Pt4BiSb3Se4 (Cm)

Pt4BiSb3Se4 was built from PtSbSe (P213) by relaxing it anew from a structure of space group Pmn21, then replacing 25% of the Sb by Bi in an ordered pattern.

The geometry is from r2SCAN (VASP, 450 eV cutoff) under symmetry constraints. Values from PBEsol (VASP) and the machine-learned potential PET-MAD-S 1.6 follow a separate relaxation.

Computing times, on virtual CPUs of a shared Intel Xeon server
Method | k-points | One run
r2SCAN (VASP) | 5×5×5 | 2.9 min on 4 CPUs
PBEsol (VASP) | 5×5×5 | 5.5 min on 1 CPU
PET-MAD-S 1.6 | n/a | under 1 s on 1 CPU
One run is the wall time to compute the 12-atom cell from scratch, at fixed geometry with those k-points, plus any analysis of its bands, orbitals and charges, which differs between methods.

The density of states is a broadened average over interpolated bands, and can be 20% or more from the value at the Fermi level itself. A review of the runs doubts the density of states, as the average over energy may be far from the value at the Fermi level itself, and can even change the other way.

data_Pt4BiSb3Se4
_symmetry_space_group_name_H-M 'Cm'
_symmetry_Int_Tables_number 8
_cell_length_a 10.518
_cell_length_b 8.17
_cell_length_c 8.213
_cell_angle_alpha 90
_cell_angle_beta 128.85
_cell_angle_gamma 90
loop_
_atom_site_label
_atom_site_fract_x
_atom_site_fract_y
_atom_site_fract_z
Se1 0.9056 0 0.3521
Se2 0.4238 0 0.3847
Se3 0.2092 0.2488 0.8731
Bi1 0.8349 0 0.6265
Sb1 0.3272 0 0.6215
Sb2 0.0425 0.2479 0.1233
Pt1 0.1372 0 0.0158
Pt2 0.6156 0 0.9932
Pt3 0.1215 0.2444 0.4975

Formation energy (eV/atom): r2SCAN gives −0.441, PBEsol gives −0.405, PET-MAD-S 1.6 gives −0.418
Volume per atom (Å³): r2SCAN gives 22.90, PBEsol gives 22.36, PET-MAD-S 1.6 gives 23.06
Bulk modulus (GPa): PET-MAD-S 1.6 gives 92
Density of states within 0.4 eV of E_F (states/eV per atom): r2SCAN gives 0.41, PBEsol gives 0.42

It has no band gap in r2SCAN, and the states at the Fermi level are mainly Pt d and Se p.

At 0 K, PET-MAD-S 1.6 finds no imaginary vibration in a supercell of 48 atoms. Its r2SCAN energy of mixing from PtSbSe and PtBiSe in the Pmn21 structure is −3 meV/atom.